Relaxed structures: V3Cu

In V3Cu, every V atom was replaced by Nb, Mo or Ta. Each began in the structure of V3Cu, and the atoms and the lattice relaxed within its symmetry.

V3Cu (Cmmm), relaxed in LDA (GPAW):
{"group": "Cmmm", "cell": {"a": 3.021, "b": 3.842, "c": 8.371}, "sites": [["Cu", "2d", 0, 0, 0.5], ["V", "2a", 0, 0, 0], ["V", "4l", 0, 0.5, 0.252]]}

Nb3Cu (Cmmm), relaxed in LDA (GPAW):
{"group": "Cmmm", "cell": {"a": 3.356, "b": 4.181, "c": 8.893}, "sites": [["Cu", "2d", 0, 0, 0.5], ["Nb", "2a", 0, 0, 0], ["Nb", "4l", 0, 0.5, 0.2692]]}

Mo3Cu (Cmmm), relaxed in r2SCAN (VASP):
{"group": "Cmmm", "cell": {"a": 3.204, "b": 4.276, "c": 8.634}, "sites": [["Cu", "2d", 0, 0, 0.5], ["Mo", "2a", 0, 0, 0], ["Mo", "4l", 0, 0.5, 0.2585]]}

Mo3Cu (Cmmm), relaxed in PBEsol (VASP):
{"group": "Cmmm", "cell": {"a": 3.187, "b": 4.236, "c": 8.59}, "sites": [["Cu", "2d", 0, 0, 0.5], ["Mo", "2a", 0, 0, 0], ["Mo", "4l", 0, 0.5, 0.2583]]}

Mo3Cu (Cmmm), relaxed in LDA (GPAW):
{"group": "Cmmm", "cell": {"a": 3.167, "b": 4.192, "c": 8.509}, "sites": [["Cu", "2d", 0, 0, 0.5], ["Mo", "2a", 0, 0, 0], ["Mo", "4l", 0, 0.5, 0.2591]]}

Ta3Cu (Cmmm), relaxed in PBEsol (VASP):
{"group": "Cmmm", "cell": {"a": 3.44, "b": 4.314, "c": 8.738}, "sites": [["Cu", "2d", 0, 0, 0.5], ["Ta", "2a", 0, 0, 0], ["Ta", "4l", 0, 0.5, 0.267]]}

Ta3Cu (Cmmm), relaxed in LDA (GPAW):
{"group": "Cmmm", "cell": {"a": 3.412, "b": 4.268, "c": 8.657}, "sites": [["Cu", "2d", 0, 0, 0.5], ["Ta", "2a", 0, 0, 0], ["Ta", "4l", 0, 0.5, 0.2677]]}

Mo3Cu (Cmmm), held on the lattice of V3Cu, relaxed in r2SCAN (VASP):
{"group": "Cmmm", "cell": {"a": 3.086, "b": 3.907, "c": 8.5}, "sites": [["Cu", "2d", 0, 0, 0.5], ["Mo", "2a", 0, 0, 0], ["Mo", "4l", 0, 0.5, 0.2633]]}

Mo3Cu (Cmmm), held on the lattice of V3Cu, relaxed in PBEsol (VASP):
{"group": "Cmmm", "cell": {"a": 3.052, "b": 3.892, "c": 8.435}, "sites": [["Cu", "2d", 0, 0, 0.5], ["Mo", "2a", 0, 0, 0], ["Mo", "4l", 0, 0.5, 0.2628]]}

Mo3Cu (Cmmm), held on the lattice of V3Cu, relaxed in LDA (GPAW):
{"group": "Cmmm", "cell": {"a": 3.021, "b": 3.842, "c": 8.372}, "sites": [["Cu", "2d", 0, 0, 0.5], ["Mo", "2a", 0, 0, 0], ["Mo", "4l", 0, 0.5, 0.263]]}
